Relaxed structures: Mg2SSe

One point defect at a time was put into Mg2SSe: Se-on-S antisite (site 2 of 2); H interstitial; O interstitial. The perfect cell has 32 atoms. Its lattice was held, and the atoms relaxed.

A neutral Se-on-S antisite (site 2 of 2) in Mg2SSe (R3m), 32-atom cell, relaxed in r2SCAN:
{"group": "R3m", "cell": {"a": 8.223, "c": 40.066}, "sites": [["Mg", "3a", 0, 0, 0.0845], ["Mg", "3a", 0, 0, 0.3319], ["Mg", "3a", 0, 0, 0.4982], ["Mg", "3a", 0, 0, 0.9156], ["Mg", "9b", 0.0002, 0.5001, 0.9183], ["Mg", "9b", 0.0009, 0.5004, 0.0857], ["Mg", "9b", 0.0093, 0.5047, 0.3323], ["Mg", "9b", 0.1674, 0.3348, 0.8307], ["S", "3a", 0, 0, 0.1455], ["S", "9b", 0.0006, 0.5003, 0.1466], ["S", "9b", 0.0009, 0.5004, 0.9796], ["Se", "3a", 0, 0, 0.3961], ["Se", "3a", 0, 0, 0.5625], ["Se", "3a", 0, 0, 0.9793], ["Se", "9b", 0.002, 0.501, 0.3964], ["Se", "9b", 0.1681, 0.3362, 0.8948]]}

A neutral Se-on-S antisite (site 2 of 2) in Mg2SSe (R3m), 32-atom cell, relaxed in PBEsol:
{"group": "R3m", "cell": {"a": 8.211, "c": 39.952}, "sites": [["Mg", "3a", 0, 0, 0.0845], ["Mg", "3a", 0, 0, 0.5019], ["Mg", "3a", 0, 0, 0.6681], ["Mg", "3a", 0, 0, 0.9156], ["Mg", "9b", 0.0016, 0.5008, 0.5029], ["Mg", "9b", 0.1668, 0.3335, 0.415], ["Mg", "9b", 0.1672, 0.3343, 0.2475], ["Mg", "9b", 0.1715, 0.343, 0.0011], ["S", "3a", 0, 0, 0.8545], ["S", "9b", 0.167, 0.334, 0.1866], ["S", "9b", 0.1672, 0.3344, 0.3536], ["Se", "3a", 0, 0, 0.0206], ["Se", "3a", 0, 0, 0.4375], ["Se", "3a", 0, 0, 0.6039], ["Se", "9b", 0.0032, 0.5016, 0.4386], ["Se", "9b", 0.1678, 0.3356, 0.9369]]}

A neutral H interstitial in Mg2SSe (R3m), 32-atom cell, spin-polarized, relaxed in r2SCAN:
{"group": "R3m", "cell": {"a": 8.223, "c": 40.066}, "sites": [["H", "3a", 0, 0, 0.7501], ["Mg", "3a", 0, 0, 0.0747], ["Mg", "3a", 0, 0, 0.3215], ["Mg", "3a", 0, 0, 0.4869], ["Mg", "3a", 0, 0, 0.9068], ["Mg", "9b", 0.0005, 0.5002, 0.9073], ["Mg", "9b", 0.0009, 0.5004, 0.4868], ["Mg", "9b", 0.1667, 0.3335, 0.6531], ["Mg", "9b", 0.1692, 0.3385, 0.4077], ["S", "3a", 0, 0, 0.1355], ["S", "3a", 0, 0, 0.968], ["S", "9b", 0.0008, 0.5004, 0.1355], ["S", "9b", 0.001, 0.5005, 0.9685], ["Se", "3a", 0, 0, 0.3858], ["Se", "3a", 0, 0, 0.5514], ["Se", "9b", 0.1668, 0.3337, 0.8844], ["Se", "9b", 0.1688, 0.3375, 0.7173]]}

A neutral H interstitial in Mg2SSe (R3m), 32-atom cell, spin-polarized, relaxed in PBEsol:
{"group": "R3m", "cell": {"a": 8.211, "c": 39.952}, "sites": [["H", "3a", 0, 0, 0.7371], ["Mg", "3a", 0, 0, 0.1629], ["Mg", "3a", 0, 0, 0.4097], ["Mg", "3a", 0, 0, 0.578], ["Mg", "3a", 0, 0, 0.9981], ["Mg", "9b", 0.0001, 0.5, 0.1653], ["Mg", "9b", 0.007, 0.5035, 0.4103], ["Mg", "9b", 0.1669, 0.3339, 0.9108], ["Mg", "9b", 0.1673, 0.3346, 0.3315], ["S", "3a", 0, 0, 0.349], ["S", "3a", 0, 0, 0.5167], ["S", "9b", 0.1669, 0.3338, 0.6825], ["S", "9b", 0.1674, 0.3349, 0.8494], ["Se", "3a", 0, 0, 0.0985], ["Se", "3a", 0, 0, 0.9335], ["Se", "9b", 0.0004, 0.5002, 0.9338], ["Se", "9b", 0.005, 0.5025, 0.101]]}

A neutral O interstitial in Mg2SSe (R3m), 32-atom cell, relaxed in r2SCAN:
33
Lattice="8.2229 0 0 4.1114 -7.1212 0 -4.1114 2.3737 -13.3554" pbc="T T T"
Mg 0.052 -4.74 -13.284
Mg -1.995 -1.194 -13.284
Mg 0.026 2.356 -13.312
Mg 2.139 -1.171 -13.083
S 4.205 -2.419 -12.606
S 2.091 1.242 -12.606
S 0.041 -2.382 -12.481
S -2.022 1.174 -12.541
Mg 3.969 -2.311 -10.181
O 2.595 -0.908 -10.202
Mg 2.067 0.984 -10.181
Mg -0.334 -2.599 -10.091
Mg -2.048 1.159 -10.082
Se 4.152 -4.756 -9.265
Se 8.15 -4.921 -9.148
Se 6.008 -1.211 -9.148
Se 1.566 -1.502 -8.76
Mg 4.192 -4.733 -6.679
Mg 8.317 -4.729 -6.596
Mg 6.258 -1.163 -6.596
Mg 2.232 -1.117 -6.311
S 10.374 -5.911 -5.873
S 6.251 -5.848 -5.797
S 4.256 -2.392 -5.797
S 8.325 -2.347 -5.849
Mg 10.352 -5.924 -3.414
Mg 8.276 -2.375 -3.365
Mg 6.236 -5.865 -3.347
Mg 4.233 -2.397 -3.347
Se 2.136 -3.552 -2.503
Se 0.075 0.017 -2.503
Se 4.175 0.004 -2.533
Se 6.257 -3.541 -2.358

A neutral O interstitial in Mg2SSe (R3m), 32-atom cell, relaxed in PBEsol:
33
Lattice="8.2111 0 0 4.1056 -7.111 0 -4.1056 2.3703 -13.3172" pbc="T T T"
Mg 0.049 -4.737 -13.251
Mg -1.997 -1.192 -13.251
Mg 0.022 2.351 -13.277
Mg 2.13 -1.173 -12.952
S 4.205 -2.423 -12.567
S 2.085 1.249 -12.567
S -2.021 1.172 -12.515
S 0.023 -2.389 -12.448
O 2.505 -0.957 -10.223
Mg -0.382 -2.623 -10.066
Mg 3.928 -2.318 -10.148
Mg 2.037 0.957 -10.148
Mg -2.049 1.155 -10.063
Se 4.142 -4.752 -9.239
Se 8.122 -4.944 -9.125
Se 5.965 -1.209 -9.125
Se 1.52 -1.525 -8.713
Mg 4.203 -4.717 -6.66
Mg 8.331 -4.707 -6.584
Mg 6.276 -1.147 -6.584
Mg 2.279 -1.087 -6.288
S 10.378 -5.892 -5.865
S 0.14 -2.322 -5.87
S 6.266 -5.812 -5.78
S 4.286 -2.383 -5.78
Mg 10.345 -5.911 -3.408
Mg 8.269 -2.369 -3.372
Mg 6.237 -5.829 -3.329
Mg 4.256 -2.399 -3.329
Se 2.141 -3.539 -2.507
Se 0.086 0.02 -2.507
Se 4.174 0.007 -2.532
Se 6.271 -3.523 -2.301
